Relaxed structures: NaSrAs

Films of NaSrAs with (110) faces were cut to different thicknesses. Each has the bulk's composition, and bare surfaces. The in-plane lattice was held at the bulk's, and all atoms relaxed.

NaSrAs (F-43m), relaxed in HSE06 (our DFT code):
{"group": "F-43m", "cell": {"a": 7.205}, "sites": [["As", "4c", 0.25, 0.25, 0.25], ["Na", "4a", 0, 0, 0], ["Sr", "4b", 0, 0, 0.5]]}

NaSrAs (F-43m), relaxed in SOGGA (VASP):
{"group": "F-43m", "cell": {"a": 7.131}, "sites": [["As", "4c", 0.25, 0.25, 0.25], ["Na", "4a", 0, 0, 0], ["Sr", "4b", 0, 0, 0.5]]}

The (110) surface of NaSrAs (F-43m), 7.6 Å film, relaxed in HSE06 (our DFT code):
9
Lattice="7.2048 0 0 0 5.0945 0 0 0 18.0486" pbc="T T F"
As 5.416 0 6.539
Na 3.753 2.547 6.487
Sr 7.065 2.547 6.579
Sr 3.608 0 9.024
Na 7.181 0 9.024
As 1.772 2.547 9.024
As 5.416 0 11.509
Sr 7.065 2.547 11.469
Na 3.753 2.547 11.562

The (110) surface of NaSrAs (F-43m), 7.6 Å film, relaxed in PBEsol (our DFT code):
9
Lattice="7.1399 0 0 0 5.0487 0 0 0 18.0486" pbc="T T F"
Na 3.706 2.524 6.491
As 5.371 0 6.561
Sr 7.008 2.524 6.599
Sr 3.578 0 9.024
Na 7.122 0 9.024
As 1.755 2.524 9.024
Sr 7.008 2.524 11.45
As 5.371 0 11.487
Na 3.706 2.524 11.557

The (110) surface of NaSrAs (F-43m), 7.6 Å film, relaxed in r2SCAN (our DFT code):
9
Lattice="7.1982 0 0 0 5.0899 0 0 0 18.0486" pbc="T T F"
Na 3.754 2.545 6.494
As 5.41 0 6.551
Sr 7.069 2.545 6.565
Sr 3.593 0 9.024
Na 7.169 0 9.024
As 1.763 2.545 9.024
As 5.41 0 11.498
Sr 7.069 2.545 11.484
Na 3.754 2.545 11.554

The (110) surface of NaSrAs (F-43m), 7.6 Å film, relaxed in SOGGA (VASP):
9
Lattice="7.1314 0 0 0 5.0427 0 0 0 18.0486" pbc="T T F"
Na 3.697 2.521 6.499
As 5.362 0 6.555
Sr 7.002 2.521 6.599
Sr 3.579 0 9.024
Na 7.114 0 9.024
As 1.754 2.521 9.024
Sr 7.002 2.521 11.45
As 5.362 0 11.494
Na 3.697 2.521 11.549

The (110) surface of NaSrAs (F-43m), 10.1 Å film, relaxed in HSE06 (our DFT code):
12
Lattice="7.2048 0 0 0 5.0945 0 0 0 20.5729" pbc="T T F"
Na 3.741 2.547 6.529
Sr 7.066 2.547 6.532
As 5.415 0 6.59
As 1.79 2.547 8.918
Na 0.001 0 9.009
Sr 3.601 0 9.052
Sr 7.203 2.547 11.521
Na 3.603 2.547 11.564
As 5.393 0 11.655
Na 0.139 0 14.044
Sr 3.464 0 14.041
As 1.813 2.547 13.983

The (110) surface of NaSrAs (F-43m), 10.1 Å film, relaxed in PBEsol (our DFT code):
12
Lattice="7.1399 0 0 0 5.0487 0 0 0 20.5729" pbc="T T F"
Na 3.699 2.524 6.541
As 5.371 0 6.622
Sr 7.012 2.524 6.565
As 1.773 2.524 8.935
Na 7.138 0 9.031
Sr 3.567 0 9.061
Na 3.568 2.524 11.542
Sr 7.137 2.524 11.512
As 5.343 0 11.638
Na 0.129 0 14.032
Sr 3.442 0 14.008
As 1.801 2.524 13.951

The (110) surface of NaSrAs (F-43m), 10.1 Å film, relaxed in r2SCAN (our DFT code):
12
Lattice="7.1982 0 0 0 5.0899 0 0 0 20.5729" pbc="T T F"
Na 3.745 2.545 6.538
Sr 7.071 2.545 6.519
As 5.411 0 6.601
As 1.783 2.545 8.922
Na 7.194 0 9.012
Sr 3.59 0 9.056
Sr 7.189 2.545 11.517
Na 3.595 2.545 11.561
As 5.382 0 11.651
Na 0.146 0 14.034
As 1.812 2.545 13.972
Sr 3.472 0 14.054

The (110) surface of NaSrAs (F-43m), 10.1 Å film, relaxed in SOGGA (VASP):
12
Lattice="7.1314 0 0 0 5.0427 0 0 0 20.5729" pbc="T T F"
Na 3.692 2.521 6.54
As 5.361 0 6.614
Sr 7.005 2.521 6.564
As 1.771 2.521 8.936
Na 7.129 0 9.03
Sr 3.566 0 9.062
Sr 0.001 2.521 11.511
Na 3.564 2.521 11.543
As 5.337 0 11.637
Na 0.126 0 14.033
Sr 3.44 0 14.009
As 1.796 2.521 13.959

The (110) surface of NaSrAs (F-43m), 12.6 Å film, relaxed in HSE06 (our DFT code):
15
Lattice="7.2048 0 0 0 5.0945 0 0 0 23.0972" pbc="T T F"
As 5.421 0 6.548
Na 3.751 2.547 6.487
Sr 7.071 2.547 6.539
As 1.784 2.547 8.948
Sr 3.6 0 9.004
Na 7.187 0 9.014
As 5.403 0 11.549
Na 3.617 2.547 11.549
Sr 7.2 2.547 11.549
Sr 3.6 0 14.094
Na 7.187 0 14.083
As 1.784 2.547 14.149
As 5.421 0 16.549
Na 3.751 2.547 16.61
Sr 7.071 2.547 16.558

The (110) surface of NaSrAs (F-43m), 12.6 Å film, relaxed in PBEsol (our DFT code):
15
Lattice="7.1399 0 0 0 5.0487 0 0 0 23.0972" pbc="T T F"
Na 3.707 2.524 6.514
As 5.377 0 6.593
Sr 7.016 2.524 6.581
Sr 3.568 0 9.026
Na 7.125 0 9.041
As 1.767 2.524 8.974
As 5.353 0 11.549
Na 3.577 2.524 11.549
Sr 7.132 2.524 11.549
Sr 3.568 0 14.071
Na 7.125 0 14.056
As 1.767 2.524 14.124
As 5.377 0 16.504
Sr 7.016 2.524 16.516
Na 3.707 2.524 16.583

The (110) surface of NaSrAs (F-43m), 12.6 Å film, relaxed in r2SCAN (our DFT code):
15
Lattice="7.1982 0 0 0 5.0899 0 0 0 23.0972" pbc="T T F"
Na 3.755 2.545 6.499
Sr 7.078 2.545 6.527
As 5.418 0 6.561
Sr 3.59 0 9.009
Na 7.177 0 9.017
As 1.778 2.545 8.952
As 5.394 0 11.549
Na 3.607 2.545 11.549
Sr 7.189 2.545 11.549
Sr 3.59 0 14.088
Na 7.177 0 14.08
As 1.778 2.545 14.145
As 5.418 0 16.536
Na 3.755 2.545 16.599
Sr 7.078 2.545 16.57

The (110) surface of NaSrAs (F-43m), 12.6 Å film, relaxed in SOGGA (VASP):
15
Lattice="7.1314 0 0 0 5.0427 0 0 0 23.0972" pbc="T T F"
Na 3.699 2.521 6.513
As 5.368 0 6.585
Sr 7.01 2.521 6.581
Sr 3.567 0 9.026
Na 7.118 0 9.041
As 1.765 2.521 8.974
As 5.348 0 11.549
Na 3.571 2.521 11.549
Sr 7.124 2.521 11.549
Sr 3.567 0 14.071
Na 7.118 0 14.057
As 1.765 2.521 14.123
As 5.368 0 16.513
Sr 7.01 2.521 16.516
Na 3.699 2.521 16.584

The (110) surface of NaSrAs (F-43m), 15.1 Å film, relaxed in HSE06 (our DFT code):
18
Lattice="7.2048 0 0 0 5.0945 0 0 0 25.6215" pbc="T T F"
As 5.421 0 6.55
Na 3.749 2.547 6.492
Sr 7.072 2.547 6.518
As 1.789 2.547 8.919
Sr 3.603 0 9.011
Na 7.196 0 8.994
Sr 7.197 2.547 11.508
As 5.399 0 11.576
Na 3.605 2.547 11.555
As 1.797 2.547 14.045
Na 0.002 0 14.067
Sr 3.595 0 14.114
Sr 0.001 2.547 16.611
Na 3.593 2.547 16.628
As 5.391 0 16.703
Na 0.146 0 19.13
Sr 3.469 0 19.103
As 1.818 2.547 19.072

The (110) surface of NaSrAs (F-43m), 15.1 Å film, relaxed in PBEsol (our DFT code):
18
Lattice="7.1399 0 0 0 5.0487 0 0 0 25.6215" pbc="T T F"
Na 3.706 2.524 6.528
As 5.377 0 6.605
Sr 7.017 2.524 6.573
Sr 3.572 0 9.044
Na 7.133 0 9.036
As 1.772 2.524 8.958
Sr 7.13 2.524 11.521
As 5.349 0 11.586
Na 3.568 2.524 11.562
As 1.779 2.524 14.036
Sr 3.56 0 14.101
Na 7.138 0 14.06
Sr 0.002 2.524 16.578
Na 3.563 2.524 16.586
As 5.342 0 16.664
Sr 3.447 0 19.048
As 1.807 2.524 19.016
Na 0.136 0 19.093

The (110) surface of NaSrAs (F-43m), 15.1 Å film, relaxed in r2SCAN (our DFT code):
18
Lattice="7.1982 0 0 0 5.0899 0 0 0 25.6215" pbc="T T F"
Na 3.754 2.545 6.504
Sr 7.078 2.545 6.508
As 5.418 0 6.564
As 1.783 2.545 8.925
Sr 3.594 0 9.017
Na 7.186 0 8.999
Sr 7.187 2.545 11.509
As 5.391 0 11.577
Na 3.597 2.545 11.555
As 1.791 2.545 14.045
Sr 3.588 0 14.113
Na 7.196 0 14.066
Na 3.587 2.545 16.623
Sr 7.193 2.545 16.604
As 5.382 0 16.697
Na 0.155 0 19.117
Sr 3.479 0 19.114
As 1.819 2.545 19.057

The (110) surface of NaSrAs (F-43m), 15.1 Å film, relaxed in SOGGA (VASP):
18
Lattice="7.1314 0 0 0 5.0427 0 0 0 25.6215" pbc="T T F"
Na 3.699 2.521 6.529
As 5.368 0 6.598
Sr 7.011 2.521 6.574
Sr 3.57 0 9.044
Na 7.124 0 9.038
As 1.77 2.521 8.959
Sr 7.123 2.521 11.521
As 5.343 0 11.585
Na 3.564 2.521 11.559
As 1.777 2.521 14.036
Sr 3.557 0 14.1
Na 7.129 0 14.063
Sr 0.005 2.521 16.578
Na 3.558 2.521 16.584
As 5.336 0 16.662
Sr 3.446 0 19.047
As 1.802 2.521 19.023
Na 0.133 0 19.093
